Relaxed structures: Ba2Ag2CS

One point defect at a time was put into Ba2Ag2CS: Ba vacancy; S interstitial; Li interstitial. The perfect cell has 24 atoms. Its lattice was held, and the atoms relaxed.

A neutral Ba vacancy in Ba2Ag2CS (P-6m2), 24-atom cell, relaxed in PBEsol (VASP):
{"group": "P3m1", "cell": {"a": 8.53, "c": 8.814}, "sites": [["Ag", "1b", "1/3", "2/3", 0.4932], ["Ag", "1c", "2/3", "1/3", 0.9957], ["Ag", "3d", 0.115, 0.2299, 0.9756], ["Ag", "3d", 0.3348, 0.1674, 0.517], ["Ba", "1a", 0, 0, 0.2724], ["Ba", "3d", 0.0133, 0.5067, 0.7867], ["Ba", "3d", 0.0155, 0.5078, 0.1995], ["C", "1b", "1/3", "2/3", 0.9874], ["C", "3d", 0.3396, 0.1698, 0.0103], ["S", "1c", "2/3", "1/3", 0.5249], ["S", "3d", 0.1685, 0.337, 0.4917]]}

A neutral S interstitial in Ba2Ag2CS (P-6m2), 24-atom cell, relaxed in PBEsol (VASP):
{"group": "P-6m2", "cell": {"a": 8.53, "c": 8.814}, "sites": [["Ag", "1a", 0, 0, 0], ["Ag", "1f", "2/3", "1/3", 0.5], ["Ag", "3j", 0.5115, 0.023, 0], ["Ag", "3k", 0.1649, 0.3299, 0.5], ["Ba", "2h", "1/3", "2/3", 0.184], ["Ba", "6n", 0.3321, 0.166, 0.2251], ["C", "1e", "2/3", "1/3", 0], ["C", "3j", 0.1617, 0.3233, 0], ["S", "1b", 0, 0, 0.5], ["S", "1d", "1/3", "2/3", 0.5], ["S", "3k", 0.5141, 0.0281, 0.5]]}

A neutral Li interstitial in Ba2Ag2CS (P-6m2), 24-atom cell, relaxed in PBEsol (VASP):
{"group": "P-6m2", "cell": {"a": 8.53, "c": 8.814}, "sites": [["Ag", "1a", 0, 0, 0], ["Ag", "1f", "2/3", "1/3", 0.5], ["Ag", "3j", 0.5077, 0.0153, 0], ["Ag", "3k", 0.163, 0.3261, 0.5], ["Ba", "2h", "1/3", "2/3", 0.1902], ["Ba", "6n", 0.3312, 0.1656, 0.2178], ["C", "1e", "2/3", "1/3", 0], ["C", "3j", 0.1662, 0.3325, 0], ["Li", "1d", "1/3", "2/3", 0.5], ["S", "1b", 0, 0, 0.5], ["S", "3k", 0.0036, 0.5018, 0.5]]}
